Relaxed structures: C9H11ClN2O

Hydrostatic pressure was applied to C9H11ClN2O. The atoms and the lattice relaxed at each pressure.

C9H11ClN2O (P-1), relaxed in HSE06+D3 (VASP):
{"group": "P-1", "cell": {"a": 7.196, "b": 8.846, "c": 8.901, "alpha": 107.04, "beta": 104.2, "gamma": 107.67}, "sites": [["C", "2i", 0.001, 0.7243, 0.5628], ["C", "2i", 0.0102, 0.3192, 0.301], ["C", "2i", 0.091, 0.8066, 0.8619], ["C", "2i", 0.1129, 0.8942, 0.59], ["C", "2i", 0.2015, 0.9781, 0.8895], ["C", "2i", 0.2109, 0.0216, 0.7521], ["C", "2i", 0.3115, 0.1103, 0.06], ["C", "2i", 0.4765, 0.2429, 0.3377], ["C", "2i", 0.4796, 0.3655, 0.2743], ["Cl", "2i", 0.2761, 0.7297, 0.2385], ["H", "2i", 0.0708, 0.3769, 0.8555], ["H", "2i", 0.0747, 0.3742, 0.5646], ["H", "2i", 0.0841, 0.771, 0.9675], ["H", "2i", 0.0969, 0.4513, 0.32], ["H", "2i", 0.1275, 0.9268, 0.4843], ["H", "2i", 0.245, 0.54, 0.0052], ["H", "2i", 0.3015, 0.1529, 0.7715], ["H", "2i", 0.3328, 0.3385, 0.0223], ["H", "2i", 0.3458, 0.9682, 0.2111], ["H", "2i", 0.4566, 0.4959, 0.665], ["H", "2i", 0.4582, 0.7476, 0.5353], ["N", "2i", 0.3712, 0.0863, 0.2028], ["N", "2i", 0.3775, 0.2808, 0.1032], ["O", "2i", 0.2232, 0.4361, 0.9119]]}

C9H11ClN2O (P-1), relaxed in rVV10 (our DFT code):
{"group": "P-1", "cell": {"a": 7.019, "b": 8.861, "c": 8.874, "alpha": 108.11, "beta": 103.32, "gamma": 106.8}, "sites": [["C", "2i", 0.002, 0.2786, 0.4409], ["C", "2i", 0.0108, 0.3212, 0.3027], ["C", "2i", 0.0921, 0.8058, 0.862], ["C", "2i", 0.1091, 0.8919, 0.5864], ["C", "2i", 0.2021, 0.9782, 0.8898], ["C", "2i", 0.2087, 0.0207, 0.7502], ["C", "2i", 0.3127, 0.1114, 0.0613], ["C", "2i", 0.4776, 0.2469, 0.3425], ["C", "2i", 0.4854, 0.3694, 0.2779], ["Cl", "2i", 0.2789, 0.7299, 0.2393], ["H", "2i", 0.0726, 0.3758, 0.8518], ["H", "2i", 0.0786, 0.3779, 0.5696], ["H", "2i", 0.0875, 0.7709, 0.9689], ["H", "2i", 0.0968, 0.4535, 0.3216], ["H", "2i", 0.1223, 0.9235, 0.4792], ["H", "2i", 0.249, 0.5409, 0.0014], ["H", "2i", 0.2987, 0.1521, 0.7693], ["H", "2i", 0.341, 0.3409, 0.0224], ["H", "2i", 0.343, 0.9699, 0.2153], ["H", "2i", 0.4479, 0.4913, 0.6615], ["H", "2i", 0.4587, 0.7429, 0.5293], ["N", "2i", 0.3696, 0.0885, 0.2066], ["N", "2i", 0.3841, 0.2833, 0.1047], ["O", "2i", 0.2293, 0.4361, 0.9054]]}

C9H11ClN2O (P-1), relaxed in r2SCAN+D3(BJ) (our DFT code):
{"group": "P-1", "cell": {"a": 7.017, "b": 8.818, "c": 8.873, "alpha": 108.1, "beta": 103.45, "gamma": 106.71}, "sites": [["C", "2i", 0.0004, 0.2778, 0.4391], ["C", "2i", 0.0103, 0.3203, 0.3019], ["C", "2i", 0.0917, 0.8064, 0.8619], ["C", "2i", 0.1102, 0.8924, 0.5881], ["C", "2i", 0.2015, 0.9783, 0.8896], ["C", "2i", 0.2086, 0.0209, 0.751], ["C", "2i", 0.3119, 0.1111, 0.0602], ["C", "2i", 0.4762, 0.2452, 0.3395], ["C", "2i", 0.4835, 0.368, 0.276], ["Cl", "2i", 0.2768, 0.7299, 0.238], ["H", "2i", 0.0753, 0.376, 0.853], ["H", "2i", 0.0759, 0.3769, 0.5671], ["H", "2i", 0.0862, 0.7718, 0.9682], ["H", "2i", 0.0966, 0.4522, 0.321], ["H", "2i", 0.1236, 0.924, 0.4817], ["H", "2i", 0.2489, 0.5399, 0.0008], ["H", "2i", 0.2978, 0.1522, 0.7704], ["H", "2i", 0.3398, 0.3402, 0.0224], ["H", "2i", 0.342, 0.9693, 0.212], ["H", "2i", 0.4504, 0.4931, 0.6634], ["H", "2i", 0.46, 0.7452, 0.5333], ["N", "2i", 0.3686, 0.0876, 0.2039], ["N", "2i", 0.3825, 0.2824, 0.1039], ["O", "2i", 0.2299, 0.4359, 0.9066]]}

C9H11ClN2O (P-1), at 0.5 GPa, relaxed in HSE06+D3 (VASP):
{"group": "P-1", "cell": {"a": 7.017, "b": 8.776, "c": 8.778, "alpha": 107.79, "beta": 103.22, "gamma": 106.84}, "sites": [["C", "2i", 0.0035, 0.2793, 0.4397], ["C", "2i", 0.0118, 0.3209, 0.3004], ["C", "2i", 0.0914, 0.8065, 0.8633], ["C", "2i", 0.107, 0.8904, 0.5853], ["C", "2i", 0.2007, 0.9779, 0.8888], ["C", "2i", 0.2067, 0.0196, 0.7482], ["C", "2i", 0.3124, 0.1116, 0.0601], ["C", "2i", 0.4782, 0.2467, 0.34], ["C", "2i", 0.4847, 0.369, 0.2744], ["Cl", "2i", 0.2804, 0.73, 0.2379], ["H", "2i", 0.0687, 0.3747, 0.8523], ["H", "2i", 0.0803, 0.3792, 0.5679], ["H", "2i", 0.0875, 0.7725, 0.9715], ["H", "2i", 0.0976, 0.4528, 0.3176], ["H", "2i", 0.1195, 0.9212, 0.4769], ["H", "2i", 0.2449, 0.5395, 0.9998], ["H", "2i", 0.2957, 0.1507, 0.7656], ["H", "2i", 0.3382, 0.3398, 0.0193], ["H", "2i", 0.344, 0.9705, 0.2142], ["H", "2i", 0.4486, 0.4917, 0.6659], ["H", "2i", 0.4572, 0.7429, 0.5316], ["N", "2i", 0.3703, 0.0888, 0.2049], ["N", "2i", 0.3821, 0.2826, 0.102], ["O", "2i", 0.2231, 0.4343, 0.9049]]}

C9H11ClN2O (P-1), at 0.5 GPa, relaxed in rVV10 (our DFT code):
{"group": "P-1", "cell": {"a": 6.885, "b": 8.766, "c": 8.806, "alpha": 108.56, "beta": 106.43, "gamma": 102.5}, "sites": [["C", "2i", 0.0056, 0.4432, 0.2819], ["C", "2i", 0.0123, 0.3026, 0.3233], ["C", "2i", 0.0923, 0.8628, 0.8051], ["C", "2i", 0.1041, 0.5822, 0.8887], ["C", "2i", 0.201, 0.8889, 0.9777], ["C", "2i", 0.2045, 0.7468, 0.0191], ["C", "2i", 0.3131, 0.061, 0.112], ["C", "2i", 0.4795, 0.344, 0.2496], ["C", "2i", 0.4877, 0.2778, 0.3718], ["Cl", "2i", 0.2841, 0.239, 0.7296], ["H", "2i", 0.0687, 0.8486, 0.3741], ["H", "2i", 0.0827, 0.5727, 0.3822], ["H", "2i", 0.0897, 0.9718, 0.7711], ["H", "2i", 0.0979, 0.3202, 0.4557], ["H", "2i", 0.1159, 0.473, 0.9194], ["H", "2i", 0.248, 0.9971, 0.54], ["H", "2i", 0.2926, 0.7643, 0.1509], ["H", "2i", 0.3421, 0.0199, 0.3415], ["H", "2i", 0.3444, 0.2171, 0.9713], ["H", "2i", 0.4449, 0.6621, 0.4883], ["H", "2i", 0.456, 0.5267, 0.7395], ["N", "2i", 0.3704, 0.2079, 0.09], ["N", "2i", 0.3858, 0.1035, 0.2845], ["O", "2i", 0.2273, 0.8997, 0.4339]]}

C9H11ClN2O (P-1), at 0.5 GPa, relaxed in r2SCAN+D3(BJ) (our DFT code):
{"group": "P-1", "cell": {"a": 6.87, "b": 8.749, "c": 8.768, "alpha": 108.61, "beta": 102.64, "gamma": 106.14}, "sites": [["C", "2i", 0.0046, 0.2812, 0.4414], ["C", "2i", 0.0121, 0.3224, 0.3016], ["C", "2i", 0.0916, 0.8056, 0.8629], ["C", "2i", 0.105, 0.889, 0.5841], ["C", "2i", 0.2002, 0.9777, 0.8887], ["C", "2i", 0.2044, 0.0192, 0.7477], ["C", "2i", 0.3123, 0.1118, 0.0599], ["C", "2i", 0.4784, 0.2483, 0.3408], ["C", "2i", 0.4859, 0.3707, 0.2754], ["Cl", "2i", 0.2819, 0.7294, 0.2378], ["H", "2i", 0.0716, 0.3747, 0.8495], ["H", "2i", 0.0811, 0.3815, 0.5699], ["H", "2i", 0.0883, 0.7721, 0.9712], ["H", "2i", 0.098, 0.4544, 0.3192], ["H", "2i", 0.1169, 0.9195, 0.4756], ["H", "2i", 0.2478, 0.5394, 0.996], ["H", "2i", 0.2925, 0.1506, 0.7655], ["H", "2i", 0.3412, 0.3407, 0.0194], ["H", "2i", 0.3438, 0.9708, 0.214], ["H", "2i", 0.4476, 0.4896, 0.6648], ["H", "2i", 0.4575, 0.7414, 0.5309], ["N", "2i", 0.3698, 0.0894, 0.2054], ["N", "2i", 0.3844, 0.2837, 0.1023], ["O", "2i", 0.2282, 0.4339, 0.9004]]}

C9H11ClN2O (P-1), at 1 GPa, relaxed in rVV10 (our DFT code):
{"group": "P-1", "cell": {"a": 6.782, "b": 8.686, "c": 8.746, "alpha": 108.86, "beta": 106.0, "gamma": 101.95}, "sites": [["C", "2i", 0.0072, 0.4444, 0.2836], ["C", "2i", 0.0126, 0.3019, 0.3241], ["C", "2i", 0.093, 0.8641, 0.8052], ["C", "2i", 0.1019, 0.5799, 0.8873], ["C", "2i", 0.2009, 0.8888, 0.9781], ["C", "2i", 0.2028, 0.7449, 0.0188], ["C", "2i", 0.3141, 0.0613, 0.1134], ["C", "2i", 0.4805, 0.3458, 0.2524], ["C", "2i", 0.4895, 0.2782, 0.3747], ["Cl", "2i", 0.2879, 0.2387, 0.7295], ["H", "2i", 0.0658, 0.8459, 0.3727], ["H", "2i", 0.085, 0.5742, 0.3846], ["H", "2i", 0.0916, 0.9744, 0.7718], ["H", "2i", 0.0982, 0.3184, 0.4566], ["H", "2i", 0.1129, 0.4692, 0.9173], ["H", "2i", 0.2464, 0.9934, 0.54], ["H", "2i", 0.2902, 0.7614, 0.1508], ["H", "2i", 0.3436, 0.0183, 0.3429], ["H", "2i", 0.3452, 0.2195, 0.9729], ["H", "2i", 0.443, 0.6623, 0.4849], ["H", "2i", 0.4555, 0.5239, 0.7363], ["N", "2i", 0.3708, 0.2096, 0.0919], ["N", "2i", 0.3879, 0.1031, 0.2863], ["O", "2i", 0.2257, 0.8955, 0.4327]]}

C9H11ClN2O (P-1), at 1 GPa, relaxed in r2SCAN+D3(BJ) (our DFT code):
{"group": "P-1", "cell": {"a": 6.757, "b": 8.685, "c": 8.695, "alpha": 108.95, "beta": 105.75, "gamma": 102.1}, "sites": [["C", "2i", 0.0067, 0.4427, 0.2834], ["C", "2i", 0.0127, 0.3011, 0.3237], ["C", "2i", 0.0924, 0.864, 0.8054], ["C", "2i", 0.1023, 0.5815, 0.8871], ["C", "2i", 0.2001, 0.8885, 0.9778], ["C", "2i", 0.2023, 0.7457, 0.0185], ["C", "2i", 0.3135, 0.0603, 0.1129], ["C", "2i", 0.4795, 0.343, 0.2512], ["C", "2i", 0.4881, 0.2762, 0.3735], ["Cl", "2i", 0.2862, 0.2377, 0.7294], ["H", "2i", 0.0687, 0.8469, 0.3732], ["H", "2i", 0.084, 0.5719, 0.3844], ["H", "2i", 0.0904, 0.9738, 0.7725], ["H", "2i", 0.0986, 0.3178, 0.4558], ["H", "2i", 0.1132, 0.4715, 0.9169], ["H", "2i", 0.2468, 0.9927, 0.5394], ["H", "2i", 0.2895, 0.7625, 0.1502], ["H", "2i", 0.3432, 0.0179, 0.342], ["H", "2i", 0.3446, 0.2165, 0.9725], ["H", "2i", 0.4452, 0.6644, 0.4863], ["H", "2i", 0.4568, 0.5276, 0.7379], ["N", "2i", 0.3703, 0.2073, 0.0913], ["N", "2i", 0.3867, 0.102, 0.2854], ["O", "2i", 0.2269, 0.8963, 0.4327]]}

C9H11ClN2O (P-1), at 2 GPa, relaxed in HSE06+D3 (VASP):
{"group": "P-1", "cell": {"a": 6.683, "b": 8.53, "c": 8.644, "alpha": 108.96, "beta": 105.59, "gamma": 101.18}, "sites": [["C", "2i", 0.0119, 0.4433, 0.2869], ["C", "2i", 0.0143, 0.298, 0.3254], ["C", "2i", 0.0929, 0.8669, 0.8048], ["C", "2i", 0.0958, 0.577, 0.8825], ["C", "2i", 0.1982, 0.7412, 0.0149], ["C", "2i", 0.1994, 0.8877, 0.9762], ["C", "2i", 0.3148, 0.0598, 0.1124], ["C", "2i", 0.481, 0.3439, 0.2521], ["C", "2i", 0.4907, 0.2741, 0.3734], ["Cl", "2i", 0.2923, 0.2373, 0.7293], ["H", "2i", 0.0604, 0.8457, 0.3706], ["H", "2i", 0.0912, 0.5729, 0.3886], ["H", "2i", 0.0941, 0.9796, 0.7731], ["H", "2i", 0.0993, 0.3119, 0.457], ["H", "2i", 0.1044, 0.4639, 0.911], ["H", "2i", 0.2418, 0.9908, 0.5366], ["H", "2i", 0.2844, 0.7549, 0.1461], ["H", "2i", 0.3434, 0.0133, 0.3397], ["H", "2i", 0.3446, 0.2201, 0.9735], ["H", "2i", 0.4413, 0.668, 0.4862], ["H", "2i", 0.4556, 0.5247, 0.7359], ["N", "2i", 0.3706, 0.209, 0.0919], ["N", "2i", 0.3884, 0.0991, 0.2842], ["O", "2i", 0.2192, 0.8931, 0.4286]]}

C9H11ClN2O (P-1), at 2 GPa, relaxed in rVV10 (our DFT code):
{"group": "P-1", "cell": {"a": 6.611, "b": 8.548, "c": 8.673, "alpha": 109.48, "beta": 105.36, "gamma": 100.64}, "sites": [["C", "2i", 0.0126, 0.4462, 0.2879], ["C", "2i", 0.0147, 0.3004, 0.327], ["C", "2i", 0.0934, 0.8659, 0.8037], ["C", "2i", 0.0953, 0.5753, 0.8827], ["C", "2i", 0.1974, 0.7409, 0.0158], ["C", "2i", 0.2002, 0.888, 0.9765], ["C", "2i", 0.3151, 0.0608, 0.113], ["C", "2i", 0.4816, 0.3472, 0.2539], ["C", "2i", 0.4926, 0.2774, 0.3759], ["Cl", "2i", 0.2952, 0.2384, 0.7285], ["H", "2i", 0.06, 0.8427, 0.3702], ["H", "2i", 0.092, 0.5766, 0.3898], ["H", "2i", 0.0947, 0.9787, 0.7715], ["H", "2i", 0.1002, 0.315, 0.4593], ["H", "2i", 0.1038, 0.4619, 0.9114], ["H", "2i", 0.2435, 0.9889, 0.5379], ["H", "2i", 0.2826, 0.7552, 0.1479], ["H", "2i", 0.3448, 0.2218, 0.9732], ["H", "2i", 0.3465, 0.0148, 0.342], ["H", "2i", 0.4395, 0.6639, 0.4832], ["H", "2i", 0.4548, 0.5213, 0.7343], ["N", "2i", 0.3706, 0.2112, 0.0926], ["N", "2i", 0.3912, 0.1011, 0.2862], ["O", "2i", 0.2221, 0.8895, 0.4288]]}

C9H11ClN2O (P-1), at 2 GPa, relaxed in r2SCAN+D3(BJ) (our DFT code):
{"group": "P-1", "cell": {"a": 6.583, "b": 8.53, "c": 8.607, "alpha": 109.57, "beta": 104.95, "gamma": 100.88}, "sites": [["C", "2i", 0.0126, 0.445, 0.2884], ["C", "2i", 0.0152, 0.2996, 0.3267], ["C", "2i", 0.0926, 0.8661, 0.8041], ["C", "2i", 0.0942, 0.576, 0.8818], ["C", "2i", 0.1962, 0.741, 0.0153], ["C", "2i", 0.1986, 0.8875, 0.9763], ["C", "2i", 0.3143, 0.0598, 0.1129], ["C", "2i", 0.4811, 0.3449, 0.2537], ["C", "2i", 0.4911, 0.2754, 0.3756], ["Cl", "2i", 0.2944, 0.2369, 0.7286], ["H", "2i", 0.0619, 0.8425, 0.3706], ["H", "2i", 0.0915, 0.5748, 0.3907], ["H", "2i", 0.0936, 0.9789, 0.773], ["H", "2i", 0.1006, 0.3138, 0.4585], ["H", "2i", 0.1023, 0.4628, 0.9099], ["H", "2i", 0.243, 0.9869, 0.5373], ["H", "2i", 0.2812, 0.7552, 0.1469], ["H", "2i", 0.3452, 0.0137, 0.3415], ["H", "2i", 0.3452, 0.2196, 0.9735], ["H", "2i", 0.4419, 0.6663, 0.4836], ["H", "2i", 0.4555, 0.524, 0.7345], ["N", "2i", 0.3704, 0.2093, 0.0926], ["N", "2i", 0.3897, 0.0996, 0.2857], ["O", "2i", 0.2222, 0.8887, 0.4287]]}
